Relaxed structures: CsFeS2

A uniaxial stress strained CsFeS2 along [010]. Positive strain is tensile. The atoms and the rest of the lattice relaxed, so that the only stress is the imposed one.

CsFeS2 (Immm), spin-polarized, relaxed in r2SCAN:
{"group": "Immm", "cell": {"a": 5.462, "b": 7.198, "c": 12.057}, "sites": [["Cs", "4i", 0, 0, 0.3291], ["Fe", "4e", 0.2485, 0, 0], ["S", "4g", 0, 0.2453, 0], ["S", "4j", 0, 0.5, 0.3533]]}

CsFeS2 (started in Immm), spin-polarized, relaxed in PBE (doubtful: it relaxed to a cell whose proportions differ from the given one's by over 8%):
{"group": "Imm2", "cell": {"a": 7.21, "b": 12.463, "c": 5.302}, "sites": [["Cs", "4d", 0, 0.3299, 0.5001], ["Fe", "2a", 0, 0, 0.251], ["Fe", "2a", 0, 0, 0.749], ["S", "4c", 0.2448, 0, 0.4998], ["S", "4d", 0, 0.1424, 0.0001]]}

CsFeS2 (Immm), +0.5% uniaxial strain along [010], spin-polarized, relaxed in r2SCAN:
{"group": "Immm", "cell": {"a": 5.461, "b": 7.235, "c": 12.043}, "sites": [["Cs", "4j", 0, 0.5, 0.1708], ["Fe", "4e", 0.2485, 0.5, 0.5], ["S", "4h", 0, 0.2557, 0.5], ["S", "4i", 0, 0, 0.1469]]}

CsFeS2 (Immm), +0.5% uniaxial strain along [010], spin-polarized, relaxed in PBE (doubtful: it relaxed to a cell whose proportions differ from the given one's by over 8%):
{"group": "Immm", "cell": {"a": 5.301, "b": 7.246, "c": 12.444}, "sites": [["Cs", "4j", 0, 0.5, 0.1701], ["Fe", "4e", 0.249, 0.5, 0.5], ["S", "4h", 0, 0.2563, 0.5], ["S", "4i", 0, 0, 0.1426]]}

CsFeS2 (Immm), +1% uniaxial strain along [010], spin-polarized, relaxed in r2SCAN:
{"group": "Imm2", "cell": {"a": 7.271, "b": 12.027, "c": 5.459}, "sites": [["Cs", "4d", 0, 0.3294, 0.4999], ["Fe", "2a", 0, 0, 0.2515], ["Fe", "2a", 0, 0, 0.7486], ["S", "4c", 0.2432, 0, 0.5002], ["S", "4d", 0, 0.147, 0.9999]]}

CsFeS2 (Immm), +1% uniaxial strain along [010], spin-polarized, relaxed in PBE (doubtful: it relaxed to a cell whose proportions differ from the given one's by over 8%):
{"group": "Immm", "cell": {"a": 5.301, "b": 7.282, "c": 12.424}, "sites": [["Cs", "4i", 0, 0, 0.3299], ["Fe", "4e", 0.249, 0, 0], ["S", "4g", 0, 0.2426, 0], ["S", "4j", 0, 0.5, 0.3572]]}

CsFeS2 (Immm), +1.5% uniaxial strain along [010], spin-polarized, relaxed in r2SCAN:
{"group": "Imm2", "cell": {"a": 7.307, "b": 12.014, "c": 5.459}, "sites": [["Cs", "4d", 0, 0.3294, 0.4999], ["Fe", "2a", 0, 0, 0.2515], ["Fe", "2a", 0, 0, 0.7486], ["S", "4c", 0.2422, 0, 0.5002], ["S", "4d", 0, 0.1472, 0.9999]]}

CsFeS2 (Immm), +1.5% uniaxial strain along [010], spin-polarized, relaxed in PBE (doubtful: it relaxed to a cell whose proportions differ from the given one's by over 8%):
{"group": "Immm", "cell": {"a": 5.301, "b": 7.318, "c": 12.407}, "sites": [["Cs", "4i", 0, 0, 0.3299], ["Fe", "4e", 0.249, 0, 0], ["S", "4g", 0, 0.2416, 0], ["S", "4j", 0, 0.5, 0.357]]}

CsFeS2 (Immm), +1.5% uniaxial strain along [010], other dimensions held, spin-polarized, relaxed in r2SCAN:
{"group": "Imm2", "cell": {"a": 7.307, "b": 12.052, "c": 5.462}, "sites": [["Cs", "4d", 0, 0.3293, 0.4998], ["Fe", "2a", 0, 0, 0.2515], ["Fe", "2a", 0, 0, 0.7486], ["S", "4c", 0.2421, 0, 0.5003], ["S", "4d", 0, 0.1467, 0.9999]]}

CsFeS2 (Immm), +1.5% uniaxial strain along [010], other dimensions held, spin-polarized, relaxed in PBE (doubtful: it relaxed to a cell whose proportions differ from the given one's by over 8%):
{"group": "Immm", "cell": {"a": 5.302, "b": 7.318, "c": 12.463}, "sites": [["Cs", "4i", 0, 0, 0.3298], ["Fe", "4e", 0.249, 0, 0], ["S", "4g", 0, 0.2416, 0], ["S", "4j", 0, 0.5, 0.3575]]}
